Crystal record: Be3Cd3Se2Te4 (P3m1)

Be3Cd3Se2Te4 was built from Mg3Cd3Se2Te4 (P3m1; itself made from CdTe by substitution) by replacing Mg by Be.

The geometry is from HSE06 (our DFT code, 420 eV cutoff) under symmetry constraints. Values from r2SCAN (our DFT code) and the machine-learned potential PET-MAD-S 1.6 follow a separate relaxation.

Computing times, on virtual CPUs of a shared AMD EPYC server
Method | k-points | One run
HSE06 (our DFT code) | 7×7×1 | 56 s on 4 CPUs
HSE06 (VASP) | 7×7×1 | not given
r2SCAN (our DFT code) | 7×7×1 | 57 s on 1 CPU
MN12-L (VASP) | 7×7×1 | not given
DD-RSH-CAM (VASP) | 4×4×1 | not given
PET-MAD-S 1.6 | n/a | under 1 s on 1 CPU
One run is the wall time to compute the 12-atom cell from scratch, at fixed geometry with those k-points, plus any analysis of its bands, orbitals and charges, which differs between methods. One run of DD-RSH-CAM (VASP) leaves out the run for its permittivity.

Spin-orbit coupling is left out of the properties listed below, though the crystal holds Te.

Band gap (eV): HSE06 gives 1.16, r2SCAN gives 0.85
Formation energy (eV/atom): HSE06 gives −0.469, r2SCAN gives −0.455, PET-MAD-S 1.6 gives −0.476
Volume per atom (Å³): HSE06 gives 26.64, r2SCAN gives 26.79, PET-MAD-S 1.6 gives 26.76
Bulk modulus (GPa): PET-MAD-S 1.6 gives 46

In HSE06 the gap is direct; the valence edge is mainly Te p. Local-orbital WC in the program GPAW disagrees on the band gap, giving 0.22 eV. PBEsol in our DFT code disagrees on the band gap, giving 0.34 eV. mBJ in the program VASP has no result, as it failed a test of convergence.

At 0 K, PBEsol in our DFT code finds no imaginary vibration at the zone centre.

The crystal is trigonal (P3m1). Its primitive cell in fractional coordinates:
a, b, c = 4.164, 4.164, 21.292 Å; α, β, γ = 90°, 90°, 120°
Be 0.6667 0.3333 0.1858
Be 0.3333 0.6667 0.338
Be 0.6667 0.3333 0.472
Se 0.3333 0.6667 0.1567
Se 0.3333 0.6667 0.4425
Cd 0.3333 0.6667 0.0334
Cd 0.3333 0.6667 0.6476
Cd 0.6667 0.3333 0.8405
Te 0.6667 0.3333 0.3
Te 0.6667 0.3333 0.5852
Te 0.3333 0.6667 0.7777
Te 0.6667 0.3333 0.9706